Crystal record: Ni2CuSe6 (C2/m)

The starting structure is a calculated one from the Alexandria database (agm005689657).

How was it computed?
We optimised the atoms and lattice with plane-wave PBEsol, keeping the symmetry. We then ran the hybrid HSE12 on the result. For comparison we relaxed it with r2SCAN.

Computing times, on virtual CPUs of a shared AMD EPYC server
Method | k-points | One run
PBEsol | 10×10×4 | 1.7 min on 1 CPU
r2SCAN | 10×10×4 | 64 s on 1 CPU
HSE12 | 10×10×4 | 3.4 min on 12 CPUs
PBEsol+DMFT (w2dynamics) | 10×10×4 | not given
One run is the wall time to compute the 9-atom cell from scratch, at fixed geometry with those k-points, plus any analysis of its bands, orbitals and charges, which differs between methods. DMFT's k-points and times are for primitive cells, which can have fewer atoms, and one run covers its bands and all the iterations of its loop.

The properties listed below are for a state with no moment on Ni. HSE12 tends to make a metal's bands too wide and its moments too large, so a GGA is often nearer to measurement. HSE12 is a refit of the screened hybrid HSE06, with more exact exchange. The density of states is a broadened average over interpolated bands, and can be 20% or more from the value at the Fermi level itself. A review of the runs doubts the density of states, volume per atom, bulk modulus, shear modulus and highest phonon at Γ from r2SCAN, as this method may have relaxed the cell to another structure than the given one.

Where are the atoms?
data_Ni2CuSe6
_symmetry_space_group_name_H-M 'C2/m'
_symmetry_Int_Tables_number 12
_cell_length_a 11.099
_cell_length_b 3.567
_cell_length_c 7.922
_cell_angle_alpha 90
_cell_angle_beta 93.56
_cell_angle_gamma 90
loop_
_atom_site_label
_atom_site_fract_x
_atom_site_fract_y
_atom_site_fract_z
Ni1 0.3316 0 0.664
Cu1 0 0 0
Se1 0.1343 0 0.5265
Se2 0.2066 0 0.1512
Se3 0.4682 0 0.2028

What does the calculation predict?
Property | PBEsol | HSE12 | r2SCAN
Formation energy (eV/atom) | −0.232 | n/a | −0.212
Volume per atom (Å³) | 17.39 | n/a | 18.96
Bulk modulus (GPa) | 71 | n/a | 48
Density of states at E_F (states/eV per atom) | 0.54 | 0.37 | 0.43
Shear modulus (GPa) | 23 | n/a | 20
Debye temperature from elasticity (K) | 238 | n/a | 224
Highest phonon at Γ (cm⁻¹) | 266 | n/a | 273

It has no band gap in PBEsol. It has none in HSE12 either. The hybrid HSE06 in a DFT program has no result, as its relaxation didn't settle in 14 steps. The machine-learned potential SevenNet-0 has no result, as it relaxes the parent to another structure. Dynamical mean-field theory (PBEsol+DMFT in w2dynamics; U = 9.4 eV and J = 0.98 eV on Cu d; U = 8.5 eV and J = 0.93 eV on Ni d; a static U of 3 eV on Se p) describes the paramagnet at 600 K. Such results depend on U and J, and some true Mott insulators stay metals. The paramagnet is a Fermi liquid. It has a mass enhancement of 1.1 and no large unscreened d moment.

What is known of its stability?
At 0 K, PBEsol finds no imaginary vibration at the zone centre.